Computed properties of CoPtSe4 (P1)

CoPtSe4 was built from CoPtSe4 (P2/m) by rearranging the Co and Pt atoms into a pattern of space group P1.

How was it computed?
We optimised the atoms and lattice with plane-wave r2SCAN+rVV10 in our DFT code. We then ran the hybrid HSE06 (our DFT code) on the result.

Computing times, on virtual CPUs of a shared AMD EPYC server
Method | k-points | One run
r2SCAN+rVV10 (our DFT code) | 5×5×5 | 4.2 min on 8 CPUs
r2SCAN+rVV10 (VASP) | 5×5×5 | not given
r2SCAN (our DFT code) | 5×5×5 | 4 min on 4 CPUs
HSE06 (our DFT code) | 5×5×5 | 5.3 min on 16 CPUs
One run is the wall time to compute the 24-atom cell from scratch, at fixed geometry with those k-points, plus any analysis of its bands, orbitals and charges, which differs between methods.

The properties listed below are for a state with no moment on Co. HSE06 tends to make a metal's bands too wide and its moments too large, so a GGA is often nearer to measurement. The density of states is a broadened average over interpolated bands, and can be 20% or more from the value at the Fermi level itself. The k-mesh alone can make changes of about 3% in the density of states, so its trend here is hardly resolved.

Where are the atoms?
The crystal is triclinic (P1). Its primitive cell in fractional coordinates:
a, b, c = 8.052, 8.033, 8.819 Å; α, β, γ = 69.32°, 110.88°, 77.2°
Co 0.9992 0.9964 0.002
Co 0.2526 0.7522 0.5015
Co 0.4994 0.5049 0.9956
Co 0.6232 0.8719 0.7513
Pt 0.7489 0.2465 0.5014
Pt 0.8755 0.6295 0.2462
Pt 0.1275 0.3768 0.7511
Pt 0.3734 0.1219 0.2511
Se 0.7087 0.9651 0.9879
Se 0.966 0.7201 0.5002
Se 0.2153 0.4687 0.0008
Se 0.4581 0.1978 0.5122
Se 0.2843 0.0314 0.9989
Se 0.5407 0.7846 0.5117
Se 0.7791 0.5471 0.9886
Se 0.0474 0.2859 0.4992
Se 0.3413 0.8274 0.7498
Se 0.5736 0.5873 0.2383
Se 0.8354 0.3235 0.7629
Se 0.0787 0.0716 0.2506
Se 0.4206 0.4301 0.7488
Se 0.6641 0.1751 0.2361
Se 0.914 0.9069 0.7625
Se 0.1727 0.6774 0.2516

What does the calculation predict?
Property | r2SCAN+rVV10 | HSE06
Formation energy (eV/atom) | −0.385 | n/a
Volume per atom (Å³) | 19.07 | n/a
Density of states within 0.4 eV of E_F (states/eV per atom) | 0.35 | 0.25

It has no band gap in r2SCAN+rVV10, and the states at the Fermi level are mainly Se p and Co d. It has none in HSE06 either. rVV10 in our DFT code disagrees on the density of states within 0.4 eV of E_F, giving 0.49 states/eV per atom.